Hexagonal Ta4GeAlC2 from first principles

This crystal was derived from Zr4GaAlC2 (P-6m2; itself made from Ti2AlC by substitution) by replacing Ga by Ge, then replacing Zr by Ta.

Method
Structure relaxed by PBE in the program VASP. Relaxed separately: the machine-learned potential SevenNet-l3i5.

Computing times, on virtual CPUs of a shared server
Method | k-points | One run
PBE (VASP) | 13×13×3 | 2.4 min on 1 CPU
LAK (VASP) | 13×13×3 | 10 min on 1 CPU
SevenNet-l3i5 | n/a | under 1 s on 1 CPU
One run is the wall time to compute the 8-atom cell from scratch, at fixed geometry with those k-points, plus any analysis of its bands, orbitals and charges, which differs between methods.

The density of states is a broadened average over interpolated bands, and can be 20% or more from the value at the Fermi level itself. The formation energy's elemental references include diamond-cubic C.

Structure
data_Ta4GeAlC2
_symmetry_space_group_name_H-M 'P-6m2'
_symmetry_Int_Tables_number 187
_cell_length_a 3.161
_cell_length_b 3.161
_cell_length_c 13.33
_cell_angle_alpha 90
_cell_angle_beta 90
_cell_angle_gamma 120
loop_
_atom_site_label
_atom_site_fract_x
_atom_site_fract_y
_atom_site_fract_z
C1 0.3333 0.6667 0.2439
Al1 0.6667 0.3333 0.5
Ge1 0 0 0
Ta1 0.6667 0.3333 0.1522
Ta2 0 0 0.3349

Properties
Method | Formation energy (eV/atom) | Volume per atom (Å³) | Bulk modulus (GPa) | Density of states at E_F (states/eV per atom)
PBE | −0.520 | 14.41 | n/a | 0.39
SevenNet-l3i5 | −0.547 | 14.50 | 179 | n/a

It has no band gap in PBE, and the states at the Fermi level are mainly Ta d.

Stability
At 0 K, SevenNet-l3i5 finds no imaginary vibration in a supercell of 32 atoms.